Relaxed structures: In4Te2SeS

A uniaxial stress strained In4Te2SeS along [11-20]. Positive strain is tensile. The atoms and the rest of the lattice relaxed, so that the only stress is the imposed one.

In4Te2SeS (P3m1), relaxed in PBE+D3(BJ) (GPAW):
{"group": "P3m1", "cell": {"a": 4.146, "c": 16.714}, "sites": [["In", "1b", "1/3", "2/3", 0.415], ["In", "1b", "1/3", "2/3", 0.5804], ["In", "1c", "2/3", "1/3", 0.089], ["In", "1c", "2/3", "1/3", 0.9216], ["S", "1a", 0, 0, 0.1495], ["Se", "1a", 0, 0, 0.8487], ["Te", "1c", "2/3", "1/3", 0.3269], ["Te", "1c", "2/3", "1/3", 0.6688]]}

In4Te2SeS (P3m1), -1% uniaxial strain along [11-20], relaxed in PBE+D3(BJ) (GPAW):
{"group": "Cm", "cell": {"a": 7.195, "b": 4.104, "c": 16.777, "beta": 90.01}, "sites": [["In", "2a", 0.1644, 0.5, 0.4198], ["In", "2a", 0.1644, 0.5, 0.5845], ["In", "2a", 0.3338, 0, 0.0782], ["In", "2a", 0.3344, 0, 0.9115], ["S", "2a", 0.0023, 0, 0.8505], ["Se", "2a", 0.002, 0, 0.1514], ["Te", "2a", 0.3327, 0, 0.3312], ["Te", "2a", 0.3328, 0, 0.6729]]}

In4Te2SeS (P3m1), -0.5% uniaxial strain along [11-20], relaxed in PBE+D3(BJ) (GPAW):
{"group": "Cm", "cell": {"a": 7.188, "b": 4.125, "c": 16.746, "beta": 90.0}, "sites": [["In", "2a", 0.1655, 0.5, 0.4197], ["In", "2a", 0.1655, 0.5, 0.5848], ["In", "2a", 0.3336, 0, 0.0783], ["In", "2a", 0.3339, 0, 0.9113], ["S", "2a", 0.0011, 0, 0.8505], ["Se", "2a", 0.001, 0, 0.1514], ["Te", "2a", 0.333, 0, 0.3312], ["Te", "2a", 0.3331, 0, 0.673]]}

In4Te2SeS (P3m1), +0.5% uniaxial strain along [11-20], relaxed in PBE+D3(BJ) (GPAW):
{"group": "Cm", "cell": {"a": 7.172, "b": 4.166, "c": 16.681, "beta": 90.0}, "sites": [["In", "2a", 0.1669, 0.5, 0.0785], ["In", "2a", 0.1672, 0.5, 0.9107], ["In", "2a", 0.3322, 0, 0.4195], ["In", "2a", 0.3322, 0, 0.5853], ["S", "2a", 0.0012, 0, 0.8505], ["Se", "2a", 0.001, 0, 0.1512], ["Te", "2a", 0.1663, 0.5, 0.3312], ["Te", "2a", 0.1664, 0.5, 0.6732]]}

In4Te2SeS (P3m1), +1% uniaxial strain along [11-20], relaxed in PBE+D3(BJ) (GPAW):
{"group": "Cm", "cell": {"a": 7.164, "b": 4.187, "c": 16.648, "beta": 90.01}, "sites": [["In", "2a", 0.1671, 0.5, 0.0786], ["In", "2a", 0.1678, 0.5, 0.9104], ["In", "2a", 0.331, 0, 0.5855], ["In", "2a", 0.331, 0, 0.4194], ["S", "2a", 0.0023, 0, 0.8504], ["Se", "2a", 0.002, 0, 0.1512], ["Te", "2a", 0.166, 0.5, 0.3312], ["Te", "2a", 0.1661, 0.5, 0.6733]]}

In4Te2SeS (P3m1), +1% uniaxial strain along [11-20], other dimensions held, relaxed in PBE+D3(BJ) (GPAW):
{"group": "Cm", "cell": {"a": 7.18, "b": 4.187, "c": 16.714, "beta": 90.0}, "sites": [["In", "2a", 0.167, 0.5, 0.9216], ["In", "2a", 0.1676, 0.5, 0.0893], ["In", "2a", 0.3315, 0, 0.5805], ["In", "2a", 0.3315, 0, 0.4147], ["S", "2a", 0.0019, 0, 0.149], ["Se", "2a", 0.0016, 0, 0.8493], ["Te", "2a", 0.1662, 0.5, 0.6683], ["Te", "2a", 0.1662, 0.5, 0.3273]]}
